Crystal record: FePb4S2Te3 (I4mm)

This crystal was derived from SnGe4S2Te3 (I4mm; itself made from GeTe by substitution) by replacing Ge by Pb, then replacing Sn by Fe.

The geometry is from PBEsol (VASP, 500 eV cutoff) under symmetry constraints. Single-point runs followed with r2SCAN (VASP). Values from the machine-learned potential PET-OMat-S follow a separate relaxation.

Computing times, on virtual CPUs of a shared AMD EPYC server
Method | k-points | One run
PBEsol (VASP) | 8×8×8 | 4.9 min on 16 CPUs
r2SCAN (VASP) | 8×8×8 | 23 min on 16 CPUs
TASK (VASP) | 8×8×8 | 26 min on 12 CPUs
HSE06 (VASP) | 4×4×4 | 2.4 h on 16 CPUs
PET-OMat-S | n/a | under 1 s on 1 CPU
One run is the wall time to compute the 10-atom cell from scratch, at fixed geometry with those k-points, plus any analysis of its bands, orbitals and charges, which differs between methods.

A machine-learned potential finds that this structure, once disturbed, distorts and gains at least 53 meV per atom. The formation energy's elemental references include the S8 molecule. The density of states is a broadened average over interpolated bands, and can be 20% or more from the value at the Fermi level itself. The spins were started parallel, and another order may lie lower.

Property | PBEsol | PET-OMat-S | r2SCAN
Formation energy (eV/atom) | −0.179 | −0.227 | n/a
Spin moment per atom (μB) | 0.40 | n/a | 0.40
Volume per atom (Å³) | 28.10 | 30.26 | n/a
Density of states at E_F (states/eV per atom) | 0.65 | n/a | 0.58

It has no band gap in PBEsol, and the states at the Fermi level are mainly Fe d. PBEsol+DMFT in the program w2dynamics has no result, as it moved more charge than its fixed density allows.

At 0 K, PET-OMat-S finds it unstable, with imaginary vibration at the zone centre (down to 94i cm⁻¹).

Tetragonal, I4mm (No. 107), with a = 4.313 Å, c = 30.209 Å
S 2a (0, 0, 0.6880), 2a (0, 0, 0.3002)
Pb 2a (0, 0, 0.0003), 2a (0, 0, 0.2000), 2a (0, 0, 0.7910), 2a (0, 0, 0.3947)
Fe 2a (0, 0, 0.6098)
Te 2a (0, 0, 0.1024), 2a (0, 0, 0.8943), 2a (0, 0, 0.5194)